Relaxed structures: VS2

Sheets with different numbers of (0001) layers were taken from layered VS2, stacked as in the bulk. Each sheet stands free in vacuum, and its atoms and in-plane lattice relaxed.

A sheet of VS2 (P-3m1), 1 layer, relaxed in PBE+D3(BJ) (GPAW):
3
Lattice="3.1452 0 0 -1.5726 2.7239 0 0 0 15.934" pbc="T T F"
S 1.573 0.908 6.485
V 0 0 7.967
S 0 1.816 9.449
